Nb2Co8NiAl (P3m1)

The starting structure is that of NbCo4Al (P-3m1), with 1/2 of the Al replaced by Ni in one ordered arrangement.

The geometry is from PBEsol (VASP, 450 eV cutoff) under symmetry constraints. Single-point runs followed with r2SCAN (VASP). Values from the machine-learned potential SevenNet-0 follow a separate relaxation.

Computing times, on virtual CPUs of a shared Intel Xeon server
Method | k-points | One run
PBEsol (VASP) | 7×7×4 | not given
r2SCAN (VASP) | 7×7×4 | not given
TM (VASP) | 7×7×4 | not given
SevenNet-0 | n/a | under 1 s on 1 CPU
PBEsol+DMFT (w2dynamics) | 10×10×6 | 29 min on 16 CPUs
One run is the wall time to compute the 12-atom cell from scratch, at fixed geometry with those k-points, plus any analysis of its bands, orbitals and charges, which differs between methods. DMFT's k-points and times are for primitive cells, which can have fewer atoms, and one run covers its bands and all the iterations of its loop.

The density of states is a broadened average over interpolated bands, and can be 20% or more from the value at the Fermi level itself. The spins were started parallel, and another order may lie lower.

data_Nb2Co8NiAl
_symmetry_space_group_name_H-M 'P3m1'
_symmetry_Int_Tables_number 156
_cell_length_a 4.63
_cell_length_b 4.63
_cell_length_c 7.497
_cell_angle_alpha 90
_cell_angle_beta 90
_cell_angle_gamma 120
loop_
_atom_site_label
_atom_site_fract_x
_atom_site_fract_y
_atom_site_fract_z
Al1 0.6667 0.3333 0.5433
Co1 0.3333 0.6667 0.5005
Co2 0.3333 0.6667 0.9992
Co3 0.5024 0.0048 0.2513
Co4 0.1629 0.3257 0.7477
Ni1 0 0 0.4479
Nb1 0.6667 0.3333 0.9181
Nb2 0 0 0.094

Property | Method and value
Formation energy (eV/atom) | PBEsol gives −0.152, SevenNet-0 gives −0.140
Spin moment per atom (μB) | PBEsol gives 0.27, r2SCAN gives 0.94
Volume per atom (Å³) | PBEsol gives 11.60, SevenNet-0 gives 12.23
Bulk modulus (GPa) | SevenNet-0 gives 177
Density of states within 0.4 eV of E_F (states/eV per atom) | PBEsol gives 1.38, r2SCAN gives 1.04

It has no band gap in PBEsol, and the states at the Fermi level are mainly Co d. The hybrid HSE06 in the program VASP has no result, as it failed a test of convergence. Dynamical mean-field theory (PBEsol+DMFT in w2dynamics; U = 7.3 eV and J = 0.88 eV on Co d; U = 3 eV and J = 0.48 eV on Nb d; U = 8.5 eV and J = 0.93 eV on Ni d) describes the paramagnet at 600 K. Such results depend on U and J. The paramagnet is a Fermi liquid. It has a mass enhancement of 1.6 and no large unscreened d moment.

At 0 K, SevenNet-0 finds it unstable, with imaginary vibration at the zone centre (down to 49i cm⁻¹).